Relaxed structures: Cd5HgSeTe5

In Cd5HgSeTe5, a fraction x of the Se atoms was replaced by S. Every composition used one cell of 24 atoms with 2 of these sites, and the atoms and the lattice relaxed.

Cd5HgSeTe5 (P1), relaxed in PBEsol (Quantum ESPRESSO):
24
Lattice="-8.4324 2.2781 0.0018 -0.0005 9.1107 0.0014 2.9228 -4.5571 -10.4253" pbc="T T T"
Cd -0.982 -2.278 -9.842
Cd -0.982 2.277 -9.842
Cd -4.946 -0.001 -9.117
Cd -4.947 4.554 -9.117
Se -5.096 2.276 -7.689
Se -5.096 6.832 -7.689
Te -0.551 -2.279 -7.079
Te -0.551 2.277 -7.078
Cd 0.981 -0.001 -6.454
Cd 0.981 4.554 -6.453
Cd -3.13 2.276 -5.886
Cd -3.13 6.831 -5.885
Te -3.301 -0.002 -4.247
Te -3.302 4.553 -4.247
Te -7.18 2.279 -3.656
Te -7.18 6.834 -3.655
Hg -5.757 4.556 -2.845
Hg -5.757 9.112 -2.845
Cd -1.228 0 -2.347
Cd -1.228 4.555 -2.346
Te -1.418 2.277 -0.704
Te -1.418 6.832 -0.703
Te -5.398 4.557 -0.064
Te -5.398 9.112 -0.063

Cd5HgSTe5 (P1), relaxed in PBEsol (Quantum ESPRESSO):
24
Lattice="-8.3829 2.2636 0.0003 -0.0004 9.0529 0.0015 2.9037 -4.5283 -10.3398" pbc="T T T"
Cd -0.974 -2.264 -9.757
Cd -0.974 2.262 -9.756
Cd -4.942 -0.001 -8.951
Cd -4.943 4.526 -8.951
S -5.062 2.262 -7.638
S -5.062 6.788 -7.637
Te -0.531 -2.265 -7.004
Te -0.531 2.262 -7.004
Cd 1.053 -0.002 -6.459
Cd 1.053 4.525 -6.458
Cd -3.171 2.261 -5.898
Cd -3.172 6.787 -5.898
Te -3.3 -0.002 -4.239
Te -3.3 4.524 -4.238
Te -7.129 2.264 -3.655
Te -7.13 6.791 -3.654
Hg -5.732 4.528 -2.796
Hg -5.732 9.054 -2.795
Cd -1.219 0 -2.347
Cd -1.219 4.526 -2.346
Te -1.392 2.263 -0.682
Te -1.392 6.789 -0.682
Te -5.394 4.527 -0.021
Te -5.394 9.054 -0.02
